Relaxed structures: PdGeSe4

One point defect at a time was put into a sheet of PdGeSe4: Ge vacancy; Se vacancy (next to 2 Ge and 1 Pd); Pd vacancy. The perfect cell has 36 atoms. Its lattice was held, and the atoms relaxed.

A sheet of PdGeSe4, relaxed in r2SCAN:
36
Lattice="0.0015 -12.5546 0 10.9068 6.2786 0 0 0 15.9489" pbc="T T F"
Se 0.001 -8.335 6.527
Se 3.637 -8.335 6.527
Se 7.273 -8.334 6.527
Se 0 -2.058 6.527
Se 3.636 -2.057 6.527
Se 7.272 -2.057 6.527
Se 1.819 -5.242 6.598
Se 5.454 -5.242 6.598
Se 9.09 -5.242 6.598
Se 1.818 1.035 6.598
Se 5.454 1.035 6.598
Se 9.089 1.036 6.598
Ge 1.819 -9.416 7.974
Pd 0.001 -6.277 7.974
Pd 3.637 -6.277 7.974
Pd 7.272 -6.276 7.974
Ge 1.818 -3.138 7.974
Ge 5.454 -3.138 7.974
Ge 9.09 -3.138 7.974
Pd 0 0 7.974
Pd 3.636 0 7.974
Pd 7.272 0.001 7.974
Ge 5.453 3.139 7.974
Ge 9.089 3.14 7.974
Se 0.001 -10.497 9.422
Se 1.819 -7.312 9.35
Se 5.455 -7.311 9.35
Se 9.09 -7.311 9.35
Se 0 -4.22 9.422
Se 3.636 -4.219 9.422
Se 7.272 -4.219 9.422
Se 1.818 -1.034 9.35
Se 5.454 -1.034 9.35
Se 9.09 -1.034 9.35
Se 3.636 2.058 9.422
Se 7.271 2.059 9.422

A sheet of PdGeSe4, relaxed in PBEsol:
36
Lattice="0.0015 -12.4655 0 10.8325 6.234 0 0 0 15.9489" pbc="T T F"
Se 0.001 -8.266 6.525
Se 3.612 -8.266 6.525
Se 7.223 -8.265 6.525
Se 0 -2.034 6.525
Se 3.611 -2.033 6.525
Se 7.222 -2.033 6.525
Se 1.806 -5.215 6.605
Se 5.417 -5.215 6.605
Se 9.028 -5.214 6.605
Se 1.805 1.017 6.605
Se 5.417 1.018 6.605
Se 9.028 1.018 6.605
Ge 1.807 -9.349 7.974
Pd 0.001 -6.233 7.974
Pd 3.612 -6.232 7.974
Pd 7.223 -6.232 7.974
Ge 1.806 -3.116 7.974
Ge 5.417 -3.116 7.974
Ge 9.028 -3.115 7.974
Pd 0 0 7.974
Pd 3.611 0 7.974
Pd 7.222 0.001 7.974
Ge 5.416 3.117 7.974
Ge 9.027 3.117 7.974
Se 1.806 -7.25 9.344
Se 5.417 -7.249 9.344
Se 9.029 -7.249 9.344
Se 1.806 -1.017 9.344
Se 5.417 -1.017 9.344
Se 9.028 -1.016 9.344
Se 0.001 -10.432 9.424
Se 0 -4.199 9.424
Se 3.612 -4.199 9.424
Se 7.223 -4.198 9.424
Se 3.611 2.034 9.424
Se 7.222 2.034 9.424

A neutral Ge vacancy in a sheet of PdGeSe4, 36-atom cell, relaxed in r2SCAN:
35
Lattice="0.0015 -12.5546 0 10.9068 6.2786 0 0 0 15.9489" pbc="T T F"
Se 0.042 -8.345 6.446
Se 3.596 -8.344 6.446
Se 1.819 -5.092 6.4
Se 7.205 -8.317 6.507
Se 5.609 -5.118 6.506
Se 7.34 -2.039 6.507
Se 8.935 1.159 6.506
Se 0.017 -1.973 6.606
Se 3.62 -1.972 6.606
Se 9.187 -5.295 6.695
Se 5.357 0.981 6.695
Se 1.819 -11.037 7.712
Pd 3.665 -6.215 7.731
Pd 10.88 0.063 7.731
Ge 5.443 -9.415 7.974
Pd 7.272 -6.276 7.974
Ge 1.818 -3.138 7.974
Ge 5.481 -3.138 7.974
Ge 9.102 -3.138 7.974
Pd 7.272 0.001 7.974
Ge 9.062 3.14 7.974
Se 1.819 -7.795 8.237
Pd 3.664 -0.062 8.217
Pd 10.879 6.217 8.217
Se 5.358 -7.258 9.254
Se 0.017 -4.304 9.343
Se 3.62 -4.304 9.343
Se 9.187 -0.98 9.254
Se 7.34 -4.236 9.442
Se 5.609 -1.158 9.442
Se 7.204 2.041 9.442
Se 8.934 5.12 9.442
Se 0.042 -10.487 9.503
Se 1.818 -1.185 9.549
Se 3.595 2.068 9.503

A neutral Ge vacancy in a sheet of PdGeSe4, 36-atom cell, relaxed in PBEsol:
35
Lattice="0.0015 -12.4655 0 10.8325 6.234 0 0 0 15.9489" pbc="T T F"
Se 1.806 -5.072 6.413
Se 0.041 -8.297 6.451
Se 3.572 -8.297 6.451
Se 7.159 -8.25 6.505
Se 5.564 -5.101 6.515
Se 7.287 -2.017 6.505
Se 8.881 1.132 6.515
Se 0.013 -1.945 6.605
Se 3.598 -1.945 6.605
Se 9.122 -5.27 6.699
Se 5.323 0.963 6.699
Se 1.807 -10.931 7.696
Pd 3.637 -6.179 7.735
Pd 10.808 0.054 7.735
Ge 5.405 -9.348 7.974
Pd 7.223 -6.232 7.974
Ge 1.806 -3.116 7.974
Ge 5.441 -3.116 7.974
Ge 9.041 -3.115 7.974
Pd 7.222 0.001 7.974
Ge 9.003 3.117 7.974
Pd 3.637 -0.053 8.214
Pd 10.807 6.181 8.214
Se 1.806 -7.767 8.253
Se 5.324 -7.194 9.25
Se 9.121 -0.961 9.25
Se 0.014 -4.287 9.344
Se 3.598 -4.287 9.344
Se 7.287 -4.214 9.444
Se 5.563 -1.131 9.433
Se 7.158 2.019 9.444
Se 8.881 5.102 9.433
Se 0.041 -10.401 9.498
Se 3.572 -10.401 9.498
Se 1.806 -1.16 9.536

A neutral Se vacancy (next to 2 Ge and 1 Pd) in a sheet of PdGeSe4, 36-atom cell, relaxed in r2SCAN:
35
Lattice="0.0015 -12.5546 0 10.9068 6.2786 0 0 0 15.9489" pbc="T T F"
Se 0.054 -8.361 6.529
Se 7.22 -8.36 6.529
Se 0.023 -2.025 6.497
Se 3.636 -2.029 6.508
Se 7.249 -2.025 6.497
Se 1.836 -11.462 6.627
Se 1.861 -5.253 6.597
Se 5.412 -5.252 6.597
Se 9.042 -5.222 6.554
Se 5.437 1.093 6.627
Se 9.138 1.056 6.554
Pd 0.022 -6.293 7.947
Pd 3.637 -6.305 7.926
Pd 7.251 -6.292 7.947
Ge 8.987 -3.145 7.914
Ge 9.192 3.133 7.914
Pd 10.888 -6.275 7.958
Ge 1.888 -3.155 7.995
Ge 5.384 -3.155 7.995
Pd 3.636 0.019 7.981
Pd 7.292 0.002 7.958
Ge 1.574 -9.513 8.177
Ge 5.698 3.042 8.177
Se 1.869 -7.342 9.272
Se 5.405 -7.342 9.272
Se 9.092 -1.068 9.305
Se 1.801 -1.039 9.324
Se 5.471 -1.039 9.324
Se 9.087 5.209 9.305
Se 3.637 -10.451 9.366
Se 0.031 -4.237 9.397
Se 7.242 -4.236 9.397
Se 10.799 -4.276 9.512
Se 7.381 2.001 9.512
Se 3.636 -3.878 9.602

A neutral Se vacancy (next to 2 Ge and 1 Pd) in a sheet of PdGeSe4, 36-atom cell, relaxed in PBEsol:
35
Lattice="0.0015 -12.4655 0 10.8325 6.234 0 0 0 15.9489" pbc="T T F"
Se 0.052 -8.291 6.534
Se 7.172 -8.29 6.534
Se 0.017 -1.998 6.491
Se 3.611 -1.994 6.486
Se 7.206 -1.997 6.491
Se 1.821 -11.394 6.638
Se 1.85 -5.238 6.602
Se 5.373 -5.237 6.602
Se 8.98 -5.196 6.563
Se 9.076 1.037 6.563
Se 5.402 1.072 6.638
Ge 8.938 -3.123 7.922
Ge 9.117 3.109 7.922
Pd 0.019 -6.247 7.955
Pd 3.612 -6.222 7.973
Pd 7.205 -6.247 7.955
Pd 10.814 -6.23 7.962
Ge 1.857 -3.124 7.956
Ge 5.366 -3.124 7.956
Pd 3.611 0.015 7.982
Pd 7.243 0.002 7.962
Ge 1.57 -9.441 8.177
Ge 5.653 3.025 8.177
Se 1.852 -7.271 9.286
Se 5.372 -7.271 9.286
Se 1.797 -1.042 9.317
Se 5.425 -1.042 9.317
Se 9.033 -1.05 9.306
Se 9.022 5.183 9.306
Se 0.033 -4.208 9.395
Se 7.19 -4.208 9.395
Se 3.611 2.078 9.369
Se 10.715 -4.259 9.513
Se 3.612 -3.885 9.55
Se 7.341 1.973 9.513

A neutral Pd vacancy in a sheet of PdGeSe4, 36-atom cell, relaxed in r2SCAN:
35
Lattice="0.0015 -12.5546 0 10.9068 6.2786 0 0 0 15.9489" pbc="T T F"
Se 0.001 -8.318 6.49
Se 3.67 -8.316 6.52
Se 7.305 -8.324 6.525
Se 8.892 -5.169 6.465
Se 3.603 -2.047 6.525
Se 7.239 -2.038 6.52
Se 2.016 1.108 6.465
Se 1.814 -5.201 6.625
Se 5.465 -5.238 6.585
Se 0 -2.013 6.572
Se 5.443 1.04 6.585
Se 9.094 1.077 6.625
Ge 1.776 -9.49 7.938
Ge 9.133 -3.212 7.938
Pd 0.001 -6.277 7.974
Pd 3.652 -6.277 7.974
Pd 7.32 -6.276 7.974
Ge 1.775 -3.064 8.011
Ge 5.454 -3.138 7.974
Pd 3.588 0 7.974
Pd 7.256 0.001 7.974
Ge 5.453 3.139 7.974
Ge 9.132 3.214 8.011
Se 1.814 -7.353 9.324
Se 9.095 -1.075 9.324
Se 0.001 -10.541 9.377
Se 5.465 -7.316 9.364
Se 3.669 -4.238 9.429
Se 7.305 -4.229 9.424
Se 5.444 -1.038 9.364
Se 3.603 2.048 9.424
Se 7.238 2.04 9.429
Se 8.892 -7.384 9.484
Se 0 -4.237 9.459
Se 2.017 -1.107 9.484

A neutral Pd vacancy in a sheet of PdGeSe4, 36-atom cell, relaxed in PBEsol:
35
Lattice="0.0015 -12.4655 0 10.8325 6.234 0 0 0 15.9489" pbc="T T F"
Se 3.638 -8.251 6.518
Se 7.264 -8.255 6.526
Se 0.001 -8.244 6.483
Se 8.856 -5.177 6.464
Se 3.57 -2.023 6.526
Se 7.197 -2.018 6.518
Se 1.978 1.055 6.464
Se 1.795 -5.155 6.636
Se 5.43 -5.214 6.598
Se 0 -1.888 6.619
Se 5.404 1.019 6.598
Se 9.039 1.079 6.636
Ge 1.765 -9.432 7.915
Ge 9.069 -3.199 7.915
Pd 0.001 -6.233 7.974
Pd 3.619 -6.232 7.974
Pd 7.272 -6.232 7.974
Ge 5.417 -3.116 7.974
Ge 1.765 -3.033 8.034
Pd 3.562 0 7.974
Pd 7.215 0.001 7.974
Ge 5.416 3.117 7.974
Ge 9.069 3.201 8.034
Se 0.001 -10.578 9.329
Se 1.795 -7.31 9.313
Se 9.039 -1.077 9.313
Se 5.43 -7.25 9.351
Se 3.637 -4.214 9.43
Se 7.264 -4.209 9.423
Se 5.404 -1.017 9.351
Se 3.57 2.023 9.423
Se 7.196 2.019 9.43
Se 8.856 -7.287 9.485
Se 0 -4.221 9.466
Se 1.978 -1.055 9.485
